ZnCoSe2 (P-4m2)

This crystal was modelled from MnCoSe2 (P-4m2) by replacing Mn by Zn.

We optimised the atoms and lattice with plane-wave rVV10 in our DFT code, keeping the symmetry. We then ran r2SCAN+SOC (VASP) on the result. For comparison we relaxed it with r2SCAN+rVV10 (our DFT code).

Computing times, on virtual CPUs of a shared AMD EPYC server
Method | k-points | One run
rVV10 (our DFT code) | 11×11×7 | 59 s on 1 CPU
r2SCAN+rVV10 (our DFT code) | 11×11×7 | 52 s on 1 CPU
r2SCAN+SOC (VASP) | 11×11×7 | not given
HSE06 (our DFT code) | 10×10×7 | 60 s on 12 CPUs
HSE06 (VASP) | 10×10×6 | not given
PBEsol+DMFT (w2dynamics) | 10×10×8 | not given
One run is the wall time to compute the 4-atom cell from scratch, at fixed geometry with those k-points, plus any analysis of its bands, orbitals and charges, which differs between methods. HSE06 (VASP) takes its exact exchange from every second k-point along each axis. DMFT's k-points and times are for primitive cells, which can have fewer atoms, and one run covers its bands and all the iterations of its loop.

Bulk ZnCoSe2 was computed with parallel spins. At its relaxed geometry under rVV10, the lower of two antiparallel starts ends about 150 meV per magnetic atom lower, so the moment, gap and stability given are not the ground state's. The geometry comes from the rVV10 functional, which tends to make lattice constants too large, by up to about 3%.

The crystal is tetragonal (P-4m2). Its primitive cell in fractional coordinates:
a, b, c = 3.993, 3.993, 5.438 Å; α, β, γ = 90°, 90°, 90°
Zn 0.5 0.5 0
Co 0 0 0
Se 0 0.5 0.2763
Se 0.5 0 0.7237

At 0 K, rVV10 finds no imaginary vibration at the zone centre.

Property | Method and value
Formation energy (eV/atom) | rVV10 gives −0.154, r2SCAN+rVV10 gives −0.361
Spin moment per atom (μB) | rVV10 gives 0.64, r2SCAN+SOC gives 0.74, r2SCAN+rVV10 gives 0.75
Volume per atom (Å³) | rVV10 gives 21.68, r2SCAN+rVV10 gives 21.86
Bulk modulus (GPa) | rVV10 gives 26, r2SCAN+rVV10 gives 26

It has no band gap in rVV10, and the states at the Fermi level are mainly Co d and Se p. r2SCAN-L in the program VASP has no result, as it failed a test of convergence. Dynamical mean-field theory (PBEsol+DMFT in w2dynamics; U = 7.3 eV and J = 0.88 eV on Co d; a static U of 3 eV on Se p) describes the paramagnet at 600 K. Such results depend on U and J, and a gap is typically 0.6 eV off. The paramagnet is an insulator, whose gap is set by a wide band with few states. It has a gap of about 1.9 eV and unscreened d moments of up to 2.8 μB.